Relaxed structures: Ti3CoPd2

One point defect at a time was put into Ti3CoPd2: Co vacancy; Pd vacancy; Ti-on-Pd antisite. The perfect cell has 24 atoms. Its lattice was held, and the atoms relaxed.

Ti3CoPd2 (P4/mmm), spin-polarized, relaxed in PBEsol:
{"group": "P4/mmm", "cell": {"a": 2.799, "c": 10.876}, "sites": [["Co", "1d", 0.5, 0.5, 0.5], ["Pd", "2h", 0.5, 0.5, 0.1761], ["Ti", "1a", 0, 0, 0], ["Ti", "2g", 0, 0, 0.3537]]}

Ti3CoPd2 (P4/mmm), spin-polarized, relaxed in r2SCAN (doubtful):
{"group": "P4/mmm", "cell": {"a": 2.949, "c": 10.268}, "sites": [["Co", "1d", 0.5, 0.5, 0.5], ["Pd", "2h", 0.5, 0.5, 0.1857], ["Ti", "1a", 0, 0, 0], ["Ti", "2g", 0, 0, 0.3532]]}

A neutral Co vacancy in Ti3CoPd2 (P4/mmm), 24-atom cell, spin-polarized, relaxed in PBEsol:
{"group": "I4/mmm", "cell": {"a": 5.597, "c": 21.751}, "sites": [["Co", "2a", 0, 0, 0], ["Co", "4c", 0, 0.5, 0], ["Pd", "4e", 0, 0, 0.1595], ["Pd", "4e", 0, 0, 0.3418], ["Pd", "8g", 0, 0.5, 0.1614], ["Ti", "8f", 0.25, 0.25, 0.25], ["Ti", "16m", 0.2478, 0.2478, 0.4294]]}

A neutral Co vacancy in Ti3CoPd2 (P4/mmm), 24-atom cell, spin-polarized, relaxed in r2SCAN (doubtful):
{"group": "I4/mmm", "cell": {"a": 5.898, "c": 20.535}, "sites": [["Co", "2a", 0, 0, 0], ["Co", "4c", 0, 0.5, 0], ["Pd", "4e", 0, 0, 0.1528], ["Pd", "4e", 0, 0, 0.3423], ["Pd", "8g", 0, 0.5, 0.1582], ["Ti", "8f", 0.25, 0.25, 0.25], ["Ti", "16m", 0.2452, 0.2452, 0.429]]}

A neutral Pd vacancy in Ti3CoPd2 (P4/mmm), 24-atom cell, spin-polarized, relaxed in PBEsol:
{"group": "I4mm", "cell": {"a": 5.597, "c": 21.751}, "sites": [["Co", "2a", 0, 0, 0.4976], ["Co", "2a", 0, 0, 0.9959], ["Co", "4b", 0, 0.5, 0.4995], ["Pd", "2a", 0, 0, 0.1654], ["Pd", "2a", 0, 0, 0.6635], ["Pd", "2a", 0, 0, 0.8389], ["Pd", "4b", 0, 0.5, 0.1619], ["Pd", "4b", 0, 0.5, 0.3382], ["Ti", "8c", 0.2477, 0.2477, 0.4256], ["Ti", "8c", 0.2486, 0.2486, 0.0731], ["Ti", "8c", 0.2497, 0.2497, 0.2518]]}

A neutral Pd vacancy in Ti3CoPd2 (P4/mmm), 24-atom cell, spin-polarized, relaxed in r2SCAN (doubtful):
{"group": "I4mm", "cell": {"a": 5.898, "c": 20.535}, "sites": [["Co", "2a", 0, 0, 0.5017], ["Co", "2a", 0, 0, 0.9949], ["Co", "4b", 0, 0.5, 0.4993], ["Pd", "2a", 0, 0, 0.1679], ["Pd", "2a", 0, 0, 0.656], ["Pd", "2a", 0, 0, 0.8458], ["Pd", "4b", 0, 0.5, 0.1563], ["Pd", "4b", 0, 0.5, 0.3431], ["Ti", "8c", 0.2434, 0.2434, 0.4247], ["Ti", "8c", 0.2448, 0.2448, 0.7517], ["Ti", "8c", 0.2461, 0.2461, 0.0732]]}

A neutral Ti-on-Pd antisite in Ti3CoPd2 (P4/mmm), 24-atom cell, spin-polarized, relaxed in PBEsol:
{"group": "I4mm", "cell": {"a": 5.597, "c": 21.751}, "sites": [["Co", "2a", 0, 0, 0.0043], ["Co", "2a", 0, 0, 0.4908], ["Co", "4b", 0, 0.5, 0.0013], ["Pd", "2a", 0, 0, 0.1608], ["Pd", "2a", 0, 0, 0.662], ["Pd", "2a", 0, 0, 0.8365], ["Pd", "4b", 0, 0.5, 0.1616], ["Pd", "4b", 0, 0.5, 0.3385], ["Ti", "2a", 0, 0, 0.3411], ["Ti", "8c", 0.2454, 0.2454, 0.9284], ["Ti", "8c", 0.2473, 0.2473, 0.5731], ["Ti", "8c", 0.2482, 0.2482, 0.2489]]}

A neutral Ti-on-Pd antisite in Ti3CoPd2 (P4/mmm), 24-atom cell, spin-polarized, relaxed in r2SCAN (doubtful):
{"group": "I4mm", "cell": {"a": 5.898, "c": 20.535}, "sites": [["Co", "2a", 0, 0, 0.5015], ["Co", "2a", 0, 0, 0.9969], ["Co", "4b", 0, 0.5, 0.0003], ["Pd", "2a", 0, 0, 0.1739], ["Pd", "2a", 0, 0, 0.653], ["Pd", "2a", 0, 0, 0.8472], ["Pd", "4b", 0, 0.5, 0.1559], ["Pd", "4b", 0, 0.5, 0.3418], ["Ti", "2a", 0, 0, 0.3352], ["Ti", "8c", 0.2383, 0.2383, 0.7492], ["Ti", "8c", 0.2442, 0.2442, 0.0736], ["Ti", "8c", 0.2471, 0.2471, 0.4262]]}
